Relaxed structures: Sc3In3Ga2N8

One point defect at a time was put into Sc3In3Ga2N8: Sc vacancy (site 2 of 2); In vacancy (site 2 of 2). The perfect cell has 32 atoms. Its lattice was held, and the atoms relaxed.

Sc3In3Ga2N8 (P2/m), relaxed in N12 (VASP):
{"group": "P2/m", "cell": {"a": 5.436, "b": 6.328, "c": 5.504, "beta": 109.9}, "sites": [["Ga", "1a", 0, 0, 0], ["Ga", "1b", 0, 0.5, 0], ["In", "1g", 0.5, 0, 0.5], ["In", "2k", 0, 0.2512, 0.5], ["N", "2m", 0.2493, 0, 0.765], ["N", "2n", 0.262, 0.5, 0.7587], ["N", "4o", 0.2403, 0.2546, 0.2341], ["Sc", "1h", 0.5, 0.5, 0.5], ["Sc", "2j", 0.5, 0.2507, 0]]}

A neutral Sc vacancy (site 2 of 2) in Sc3In3Ga2N8 (P2/m), 32-atom cell, spin-polarized, relaxed in r2SCAN (our DFT code):
{"group": "P2/m", "cell": {"a": 6.336, "b": 6.374, "c": 9.025, "beta": 90.72}, "sites": [["Ga", "1a", 0, 0, 0], ["Ga", "1b", 0, 0.5, 0], ["Ga", "1g", 0.5, 0, 0.5], ["Ga", "1h", 0.5, 0.5, 0.5], ["In", "1c", 0, 0, 0.5], ["In", "1d", 0.5, 0, 0], ["In", "4o", 0.2544, 0.2557, 0.755], ["N", "2m", 0.0054, 0, 0.2519], ["N", "2m", 0.4931, 0, 0.256], ["N", "2n", 0.0101, 0.5, 0.2502], ["N", "2n", 0.4934, 0.5, 0.2779], ["N", "4o", 0.2191, 0.2365, 0.001], ["N", "4o", 0.2584, 0.2483, 0.4973], ["Sc", "1f", 0, 0.5, 0.5], ["Sc", "4o", 0.2537, 0.2538, 0.2447]]}

A neutral Sc vacancy (site 2 of 2) in Sc3In3Ga2N8 (P2/m), 32-atom cell, spin-polarized, relaxed in PBEsol (our DFT code) (doubtful):
{"group": "P2/m", "cell": {"a": 6.313, "b": 6.36, "c": 8.993, "beta": 90.78}, "sites": [["Ga", "1a", 0, 0, 0], ["Ga", "1b", 0, 0.5, 0], ["Ga", "1g", 0.5, 0, 0.5], ["Ga", "1h", 0.5, 0.5, 0.5], ["In", "1c", 0, 0, 0.5], ["In", "1d", 0.5, 0, 0], ["In", "4o", 0.2537, 0.2554, 0.7546], ["N", "2m", 0.0084, 0, 0.2513], ["N", "2m", 0.4922, 0, 0.2566], ["N", "2n", 0.013, 0.5, 0.2516], ["N", "2n", 0.4929, 0.5, 0.2759], ["N", "4o", 0.2185, 0.237, 0.0014], ["N", "4o", 0.2593, 0.2495, 0.4978], ["Sc", "1f", 0, 0.5, 0.5], ["Sc", "4o", 0.2534, 0.2531, 0.245]]}

A neutral Sc vacancy (site 2 of 2) in Sc3In3Ga2N8 (P2/m), 32-atom cell, spin-polarized, relaxed in N12 (VASP):
{"group": "P2/m", "cell": {"a": 6.283, "b": 6.328, "c": 8.956, "beta": 90.75}, "sites": [["Ga", "1a", 0, 0, 0], ["Ga", "1b", 0, 0.5, 0], ["Ga", "1g", 0.5, 0, 0.5], ["Ga", "1h", 0.5, 0.5, 0.5], ["In", "1c", 0, 0, 0.5], ["In", "1d", 0.5, 0, 0], ["In", "4o", 0.2546, 0.2558, 0.7551], ["N", "2m", 0.0066, 0, 0.2509], ["N", "2m", 0.4913, 0, 0.2582], ["N", "2n", 0.0117, 0.5, 0.25], ["N", "2n", 0.4917, 0.5, 0.2769], ["N", "4o", 0.2201, 0.237, 0.0018], ["N", "4o", 0.2577, 0.2503, 0.4967], ["Sc", "1f", 0, 0.5, 0.5], ["Sc", "4o", 0.2535, 0.254, 0.2444]]}

A neutral Sc vacancy (site 2 of 2) in Sc3In3Ga2N8 (P2/m), 32-atom cell, spin-polarized, relaxed in r2SCAN+D3(BJ)-ATM (our DFT code):
{"group": "P2/m", "cell": {"a": 6.321, "b": 6.359, "c": 9.001, "beta": 90.69}, "sites": [["Ga", "1a", 0, 0, 0], ["Ga", "1b", 0, 0.5, 0], ["Ga", "1g", 0.5, 0, 0.5], ["Ga", "1h", 0.5, 0.5, 0.5], ["In", "1c", 0, 0, 0.5], ["In", "1d", 0.5, 0, 0], ["In", "4o", 0.2545, 0.2558, 0.755], ["N", "2m", 0.0055, 0, 0.2515], ["N", "2m", 0.4931, 0, 0.2563], ["N", "2n", 0.0101, 0.5, 0.25], ["N", "2n", 0.4933, 0.5, 0.2774], ["N", "4o", 0.2196, 0.2369, 0.0011], ["N", "4o", 0.2585, 0.2485, 0.4974], ["Sc", "1f", 0, 0.5, 0.5], ["Sc", "4o", 0.2538, 0.2539, 0.2445]]}

A neutral In vacancy (site 2 of 2) in Sc3In3Ga2N8 (P2/m), 32-atom cell, spin-polarized, relaxed in r2SCAN (our DFT code):
{"group": "P2/m", "cell": {"a": 6.336, "b": 6.374, "c": 9.025, "beta": 90.72}, "sites": [["Ga", "1a", 0, 0, 0], ["Ga", "1b", 0, 0.5, 0], ["Ga", "1g", 0.5, 0, 0.5], ["Ga", "1h", 0.5, 0.5, 0.5], ["In", "1c", 0, 0, 0.5], ["In", "4o", 0.2576, 0.2456, 0.7564], ["N", "2m", 0.004, 0, 0.2431], ["N", "2m", 0.4903, 0, 0.2776], ["N", "2n", 0.0074, 0.5, 0.2546], ["N", "2n", 0.4895, 0.5, 0.2467], ["N", "4o", 0.2242, 0.2638, 0.0034], ["N", "4o", 0.2594, 0.2588, 0.4991], ["Sc", "1e", 0.5, 0.5, 0], ["Sc", "1f", 0, 0.5, 0.5], ["Sc", "4o", 0.2508, 0.247, 0.2467]]}

A neutral In vacancy (site 2 of 2) in Sc3In3Ga2N8 (P2/m), 32-atom cell, spin-polarized, relaxed in PBEsol (our DFT code) (doubtful):
{"group": "P2/m", "cell": {"a": 6.313, "b": 6.36, "c": 8.993, "beta": 90.78}, "sites": [["Ga", "1a", 0, 0, 0], ["Ga", "1b", 0, 0.5, 0], ["Ga", "1g", 0.5, 0, 0.5], ["Ga", "1h", 0.5, 0.5, 0.5], ["In", "1c", 0, 0, 0.5], ["In", "4o", 0.2589, 0.2455, 0.7574], ["N", "2m", 0.0041, 0, 0.2435], ["N", "2m", 0.4883, 0, 0.2787], ["N", "2n", 0.0087, 0.5, 0.2555], ["N", "2n", 0.4869, 0.5, 0.2478], ["N", "4o", 0.2268, 0.2642, 0.0039], ["N", "4o", 0.2594, 0.2595, 0.4992], ["Sc", "1e", 0.5, 0.5, 0], ["Sc", "1f", 0, 0.5, 0.5], ["Sc", "4o", 0.2496, 0.2473, 0.2452]]}

A neutral In vacancy (site 2 of 2) in Sc3In3Ga2N8 (P2/m), 32-atom cell, spin-polarized, relaxed in N12 (VASP):
{"group": "P2/m", "cell": {"a": 6.283, "b": 6.328, "c": 8.956, "beta": 90.75}, "sites": [["Ga", "1a", 0, 0, 0], ["Ga", "1b", 0, 0.5, 0], ["Ga", "1g", 0.5, 0, 0.5], ["Ga", "1h", 0.5, 0.5, 0.5], ["In", "1c", 0, 0, 0.5], ["In", "4o", 0.2585, 0.2456, 0.7572], ["N", "2m", 0.0048, 0, 0.2419], ["N", "2m", 0.4886, 0, 0.2792], ["N", "2n", 0.0089, 0.5, 0.2552], ["N", "2n", 0.4872, 0.5, 0.2478], ["N", "4o", 0.2276, 0.2643, 0.0041], ["N", "4o", 0.2585, 0.2601, 0.4985], ["Sc", "1e", 0.5, 0.5, 0], ["Sc", "1f", 0, 0.5, 0.5], ["Sc", "4o", 0.2499, 0.2475, 0.2451]]}

A neutral In vacancy (site 2 of 2) in Sc3In3Ga2N8 (P2/m), 32-atom cell, spin-polarized, relaxed in r2SCAN+D3(BJ)-ATM (our DFT code):
{"group": "P2/m", "cell": {"a": 6.321, "b": 6.359, "c": 9.001, "beta": 90.69}, "sites": [["Ga", "1a", 0, 0, 0], ["Ga", "1b", 0, 0.5, 0], ["Ga", "1g", 0.5, 0, 0.5], ["Ga", "1h", 0.5, 0.5, 0.5], ["In", "1c", 0, 0, 0.5], ["In", "4o", 0.2577, 0.2456, 0.7565], ["N", "2m", 0.0039, 0, 0.2432], ["N", "2m", 0.4902, 0, 0.2773], ["N", "2n", 0.0072, 0.5, 0.2544], ["N", "2n", 0.4894, 0.5, 0.2471], ["N", "4o", 0.2247, 0.2634, 0.0034], ["N", "4o", 0.2596, 0.2587, 0.4991], ["Sc", "1e", 0.5, 0.5, 0], ["Sc", "1f", 0, 0.5, 0.5], ["Sc", "4o", 0.2508, 0.2469, 0.2465]]}
